Relaxed structures: Cd2SeTe

Superlattices of Cd2SeTe and Zn2SeTe were built with (0001) interfaces. Each has n planes of Cd and then n of Zn, and n was varied. Each stands free: its atoms and lattice relaxed, so the two kinds of layer share one in-plane lattice. The two pure crystals are given unstrained, in the same structure.

ZnCdSeTe (P3m1), 1 + 1 superlattice, relaxed in PBEsol (GPAW):
{"group": "P3m1", "cell": {"a": 4.282, "c": 7.024}, "sites": [["Cd", "1c", "2/3", "1/3", 0.9899], ["Se", "1a", 0, 0, 0.861], ["Te", "1c", "2/3", "1/3", 0.3877], ["Zn", "1a", 0, 0, 0.5131]]}

ZnCdSeTe (P3m1), 2 + 2 superlattice, relaxed in PBEsol (GPAW):
{"group": "P3m1", "cell": {"a": 4.271, "c": 14.139}, "sites": [["Cd", "1a", 0, 0, 0.7538], ["Cd", "1c", "2/3", "1/3", 0.0029], ["Se", "1a", 0, 0, 0.4372], ["Se", "1a", 0, 0, 0.9382], ["Te", "1c", "2/3", "1/3", 0.2004], ["Te", "1c", "2/3", "1/3", 0.6703], ["Zn", "1a", 0, 0, 0.2639], ["Zn", "1c", "2/3", "1/3", 0.4849]]}

ZnCdSeTe (P3m1), 3 + 3 superlattice, relaxed in PBEsol (GPAW):
{"group": "P3m1", "cell": {"a": 4.274, "c": 21.178}, "sites": [["Cd", "1a", 0, 0, 0.8404], ["Cd", "1c", "2/3", "1/3", 0.0067], ["Cd", "1c", "2/3", "1/3", 0.6532], ["Se", "1a", 0, 0, 0.2966], ["Se", "1a", 0, 0, 0.6102], ["Se", "1a", 0, 0, 0.9636], ["Te", "1c", "2/3", "1/3", 0.1386], ["Te", "1c", "2/3", "1/3", 0.453], ["Te", "1c", "2/3", "1/3", 0.7846], ["Zn", "1a", 0, 0, 0.1809], ["Zn", "1a", 0, 0, 0.4949], ["Zn", "1c", "2/3", "1/3", 0.3288]]}

ZnCdSeTe (P3m1), 4 + 4 superlattice, relaxed in PBEsol (GPAW):
{"group": "P3m1", "cell": {"a": 4.27, "c": 28.287}, "sites": [["Cd", "1a", 0, 0, 0.6196], ["Cd", "1a", 0, 0, 0.8843], ["Cd", "1c", "2/3", "1/3", 0.0088], ["Cd", "1c", "2/3", "1/3", 0.744], ["Se", "1a", 0, 0, 0.2259], ["Se", "1a", 0, 0, 0.4613], ["Se", "1a", 0, 0, 0.7118], ["Se", "1a", 0, 0, 0.9765], ["Te", "1c", "2/3", "1/3", 0.1075], ["Te", "1c", "2/3", "1/3", 0.343], ["Te", "1c", "2/3", "1/3", 0.5778], ["Te", "1c", "2/3", "1/3", 0.8424], ["Zn", "1a", 0, 0, 0.1393], ["Zn", "1a", 0, 0, 0.3747], ["Zn", "1c", "2/3", "1/3", 0.25], ["Zn", "1c", "2/3", "1/3", 0.4851]]}
